Relaxed structures: NaGaTe2

Biaxial strain was applied to NaGaTe2 in the (001) plane. Positive strain is tensile. Indices refer to the conventional cell of the ordered crystal (P-4m2). The atoms and the rest of the lattice relaxed, so that the only stress is the imposed one.

NaGaTe2 (P-4m2), relaxed in HSE06 (VASP):
{"group": "P-4m2", "cell": {"a": 4.289, "c": 7.464}, "sites": [["Ga", "1c", 0.5, 0.5, 0.5], ["Na", "1a", 0, 0, 0], ["Te", "2g", 0, 0.5, 0.7083]]}

NaGaTe2 (P-4m2), relaxed in vdW-DF-C09 (SIESTA):
{"group": "P-4m2", "cell": {"a": 4.286, "c": 7.435}, "sites": [["Ga", "1c", 0.5, 0.5, 0.5], ["Na", "1a", 0, 0, 0], ["Te", "2g", 0, 0.5, 0.7136]]}

NaGaTe2 (P-4m2), -1% biaxial strain in the (001) plane, relaxed in HSE06 (VASP):
{"group": "P-4m2", "cell": {"a": 4.246, "c": 7.521}, "sites": [["Ga", "1c", 0.5, 0.5, 0.5], ["Na", "1a", 0, 0, 0], ["Te", "2g", 0, 0.5, 0.7084]]}

NaGaTe2 (P-4m2), -1% biaxial strain in the (001) plane, relaxed in PBEsol (GPAW):
{"group": "P-4m2", "cell": {"a": 4.207, "c": 7.514}, "sites": [["Ga", "1c", 0.5, 0.5, 0.5], ["Na", "1a", 0, 0, 0], ["Te", "2g", 0, 0.5, 0.7095]]}

NaGaTe2 (P-4m2), -1% biaxial strain in the (001) plane, relaxed in r2SCAN (VASP):
{"group": "P-4m2", "cell": {"a": 4.243, "c": 7.487}, "sites": [["Ga", "1c", 0.5, 0.5, 0.5], ["Na", "1a", 0, 0, 0], ["Te", "2g", 0, 0.5, 0.7097]]}

NaGaTe2 (P-4m2), -1% biaxial strain in the (001) plane, relaxed in vdW-DF-C09 (SIESTA):
{"group": "P-4m2", "cell": {"a": 4.243, "c": 7.497}, "sites": [["Ga", "1c", 0.5, 0.5, 0.5], ["Na", "1a", 0, 0, 0], ["Te", "2g", 0, 0.5, 0.7135]]}

NaGaTe2 (P-4m2), -0.5% biaxial strain in the (001) plane, relaxed in HSE06 (VASP):
{"group": "P-4m2", "cell": {"a": 4.267, "c": 7.493}, "sites": [["Ga", "1c", 0.5, 0.5, 0.5], ["Na", "1a", 0, 0, 0], ["Te", "2g", 0, 0.5, 0.7084]]}

NaGaTe2 (P-4m2), -0.5% biaxial strain in the (001) plane, relaxed in PBEsol (GPAW):
{"group": "P-4m2", "cell": {"a": 4.229, "c": 7.485}, "sites": [["Ga", "1c", 0.5, 0.5, 0.5], ["Na", "1a", 0, 0, 0], ["Te", "2g", 0, 0.5, 0.7095]]}

NaGaTe2 (P-4m2), -0.5% biaxial strain in the (001) plane, relaxed in r2SCAN (VASP):
{"group": "P-4m2", "cell": {"a": 4.265, "c": 7.459}, "sites": [["Ga", "1c", 0.5, 0.5, 0.5], ["Na", "1a", 0, 0, 0], ["Te", "2g", 0, 0.5, 0.7097]]}

NaGaTe2 (P-4m2), -0.5% biaxial strain in the (001) plane, relaxed in vdW-DF-C09 (SIESTA):
{"group": "P-4m2", "cell": {"a": 4.265, "c": 7.466}, "sites": [["Ga", "1c", 0.5, 0.5, 0.5], ["Na", "1a", 0, 0, 0], ["Te", "2g", 0, 0.5, 0.7136]]}

NaGaTe2 (P-4m2), +0.5% biaxial strain in the (001) plane, relaxed in HSE06 (VASP):
{"group": "P-4m2", "cell": {"a": 4.31, "c": 7.435}, "sites": [["Ga", "1c", 0.5, 0.5, 0.5], ["Na", "1a", 0, 0, 0], ["Te", "2g", 0, 0.5, 0.7083]]}

NaGaTe2 (P-4m2), +0.5% biaxial strain in the (001) plane, relaxed in PBEsol (GPAW):
{"group": "P-4m2", "cell": {"a": 4.271, "c": 7.426}, "sites": [["Ga", "1c", 0.5, 0.5, 0.5], ["Na", "1a", 0, 0, 0], ["Te", "2g", 0, 0.5, 0.7094]]}

NaGaTe2 (P-4m2), +0.5% biaxial strain in the (001) plane, relaxed in r2SCAN (VASP):
{"group": "P-4m2", "cell": {"a": 4.307, "c": 7.403}, "sites": [["Ga", "1c", 0.5, 0.5, 0.5], ["Na", "1a", 0, 0, 0], ["Te", "2g", 0, 0.5, 0.7097]]}

NaGaTe2 (P-4m2), +0.5% biaxial strain in the (001) plane, relaxed in vdW-DF-C09 (SIESTA):
{"group": "P-4m2", "cell": {"a": 4.307, "c": 7.402}, "sites": [["Ga", "1c", 0.5, 0.5, 0.5], ["Na", "1a", 0, 0, 0], ["Te", "2g", 0, 0.5, 0.7137]]}

NaGaTe2 (P-4m2), +1% biaxial strain in the (001) plane, relaxed in HSE06 (VASP):
{"group": "P-4m2", "cell": {"a": 4.332, "c": 7.403}, "sites": [["Ga", "1c", 0.5, 0.5, 0.5], ["Na", "1a", 0, 0, 0], ["Te", "2g", 0, 0.5, 0.7083]]}

NaGaTe2 (P-4m2), +1% biaxial strain in the (001) plane, relaxed in PBEsol (GPAW):
{"group": "P-4m2", "cell": {"a": 4.292, "c": 7.395}, "sites": [["Ga", "1c", 0.5, 0.5, 0.5], ["Na", "1a", 0, 0, 0], ["Te", "2g", 0, 0.5, 0.7094]]}

NaGaTe2 (P-4m2), +1% biaxial strain in the (001) plane, relaxed in r2SCAN (VASP):
{"group": "P-4m2", "cell": {"a": 4.329, "c": 7.376}, "sites": [["Ga", "1c", 0.5, 0.5, 0.5], ["Na", "1a", 0, 0, 0], ["Te", "2g", 0, 0.5, 0.7097]]}

NaGaTe2 (P-4m2), +1% biaxial strain in the (001) plane, relaxed in vdW-DF-C09 (SIESTA):
{"group": "P-4m2", "cell": {"a": 4.329, "c": 7.369}, "sites": [["Ga", "1c", 0.5, 0.5, 0.5], ["Na", "1a", 0, 0, 0], ["Te", "2g", 0, 0.5, 0.7137]]}

NaGaTe2 (P-4m2), +1% biaxial strain in the (001) plane, other dimensions held, relaxed in HSE06 (VASP):
{"group": "P-4m2", "cell": {"a": 4.332, "c": 7.464}, "sites": [["Ga", "1c", 0.5, 0.5, 0.5], ["Na", "1a", 0, 0, 0], ["Te", "2g", 0, 0.5, 0.7075]]}

NaGaTe2 (P-4m2), +1% biaxial strain in the (001) plane, other dimensions held, relaxed in PBEsol (GPAW):
{"group": "P-4m2", "cell": {"a": 4.292, "c": 7.455}, "sites": [["Ga", "1c", 0.5, 0.5, 0.5], ["Na", "1a", 0, 0, 0], ["Te", "2g", 0, 0.5, 0.7084]]}

NaGaTe2 (P-4m2), +1% biaxial strain in the (001) plane, other dimensions held, relaxed in r2SCAN (VASP):
{"group": "P-4m2", "cell": {"a": 4.329, "c": 7.431}, "sites": [["Ga", "1c", 0.5, 0.5, 0.5], ["Na", "1a", 0, 0, 0], ["Te", "2g", 0, 0.5, 0.7088]]}

NaGaTe2 (P-4m2), +1% biaxial strain in the (001) plane, other dimensions held, relaxed in vdW-DF-C09 (SIESTA):
{"group": "P-4m2", "cell": {"a": 4.329, "c": 7.435}, "sites": [["Ga", "1c", 0.5, 0.5, 0.5], ["Na", "1a", 0, 0, 0], ["Te", "2g", 0, 0.5, 0.7125]]}
